Relaxed structures: Cr3Se4

A uniaxial stress strained Cr3Se4 along [010]. Positive strain is tensile. The atoms and the rest of the lattice relaxed, so that the only stress is the imposed one.

Cr3Se4 (C2/m), -0.8% uniaxial strain along [010], spin-polarized, relaxed in PBE (VASP):
{"group": "C2/m", "cell": {"a": 13.35, "b": 3.644, "c": 6.446, "beta": 117.16}, "sites": [["Cr", "2d", 0, 0.5, 0.5], ["Cr", "4i", 0.2384, 0, 0.218], ["Se", "4i", 0.1227, 0.5, 0.95], ["Se", "4i", 0.1344, 0, 0.4771]]}

Cr3Se4 (C2/m), +0.8% uniaxial strain along [010], spin-polarized, relaxed in PBE (VASP):
{"group": "C2/m", "cell": {"a": 13.302, "b": 3.703, "c": 6.418, "beta": 117.26}, "sites": [["Cr", "2d", 0, 0.5, 0.5], ["Cr", "4i", 0.238, 0, 0.218], ["Se", "4i", 0.1231, 0.5, 0.9514], ["Se", "4i", 0.1344, 0, 0.4782]]}

Cr3Se4 (C2/m), +1.6% uniaxial strain along [010], spin-polarized, relaxed in PBE (VASP):
{"group": "C2/m", "cell": {"a": 13.277, "b": 3.732, "c": 6.404, "beta": 117.31}, "sites": [["Cr", "2d", 0, 0.5, 0.5], ["Cr", "4i", 0.2378, 0, 0.218], ["Se", "4i", 0.1233, 0.5, 0.9521], ["Se", "4i", 0.1343, 0, 0.4787]]}

Cr3Se4 (C2/m), +1.6% uniaxial strain along [010], other dimensions held, spin-polarized, relaxed in PBE (VASP):
{"group": "C2/m", "cell": {"a": 13.326, "b": 3.732, "c": 6.432, "beta": 117.21}, "sites": [["Cr", "2d", 0, 0.5, 0.5], ["Cr", "4i", 0.2377, 0, 0.218], ["Se", "4i", 0.1239, 0.5, 0.9518], ["Se", "4i", 0.1346, 0, 0.4793]]}
